Relaxed structures: InBiO4

In InBiO4, every O atom was replaced by S or Se. Each began in the structure of InBiO4, and the atoms and the lattice relaxed within its symmetry.

InBiO4 (P2/c), relaxed in HISS:
{"group": "P2/c", "cell": {"a": 4.883, "b": 5.826, "c": 5.329, "beta": 91.61}, "sites": [["Bi", "2e", 0, 0.1715, 0.75], ["In", "2f", 0.5, 0.3296, 0.25], ["O", "4g", 0.2226, 0.1019, 0.4286], ["O", "4g", 0.2668, 0.3898, 0.9142]]}

InBiS4 (P2/c), unstable to distortion according to a learned potential, relaxed in PBEsol:
{"group": "P2/c", "cell": {"a": 5.874, "b": 7.203, "c": 6.861, "beta": 92.61}, "sites": [["Bi", "2e", 0, 0.1698, 0.75], ["In", "2f", 0.5, 0.3723, 0.25], ["S", "4g", 0.2385, 0.4205, 0.9419], ["S", "4g", 0.3529, 0.0726, 0.4609]]}

InBiS4 (P2/c), unstable to distortion according to a learned potential, relaxed in HSE06:
{"group": "P2/c", "cell": {"a": 5.89, "b": 7.253, "c": 6.934, "beta": 92.76}, "sites": [["Bi", "2e", 0, 0.1783, 0.75], ["In", "2f", 0.5, 0.3681, 0.25], ["S", "4g", 0.2432, 0.4205, 0.938], ["S", "4g", 0.3541, 0.0718, 0.4597]]}

InBiS4 (P2/c), unstable to distortion according to a learned potential, relaxed in HISS:
{"group": "P2/c", "cell": {"a": 5.877, "b": 7.184, "c": 6.899, "beta": 92.58}, "sites": [["Bi", "2e", 0, 0.1806, 0.75], ["In", "2f", 0.5, 0.3664, 0.25], ["S", "4g", 0.2443, 0.421, 0.9371], ["S", "4g", 0.3551, 0.0725, 0.4601]]}

InBiSe4 (P2/c), relaxed in r2SCAN:
{"group": "P2/c", "cell": {"a": 5.207, "b": 9.996, "c": 7.176, "beta": 97.97}, "sites": [["Bi", "2e", 0, 0.1228, 0.75], ["In", "2f", 0.5, 0.4959, 0.25], ["Se", "4g", 0.2429, 0.3627, 0.9689], ["Se", "4g", 0.3348, 0.0772, 0.4442]]}

InBiSe4 (P2/c), relaxed in PBEsol:
{"group": "P2/c", "cell": {"a": 5.143, "b": 9.779, "c": 7.11, "beta": 97.63}, "sites": [["Bi", "2e", 0, 0.1174, 0.75], ["In", "2f", 0.5, 0.498, 0.25], ["Se", "4g", 0.2332, 0.3615, 0.9709], ["Se", "4g", 0.342, 0.0837, 0.4431]]}

InBiSe4 (P2/c), relaxed in HSE06:
{"group": "P2/c", "cell": {"a": 5.2, "b": 10.013, "c": 7.171, "beta": 98.14}, "sites": [["Bi", "2e", 0, 0.1234, 0.75], ["In", "2f", 0.5, 0.495, 0.25], ["Se", "4g", 0.2464, 0.3624, 0.9674], ["Se", "4g", 0.3335, 0.0756, 0.4439]]}
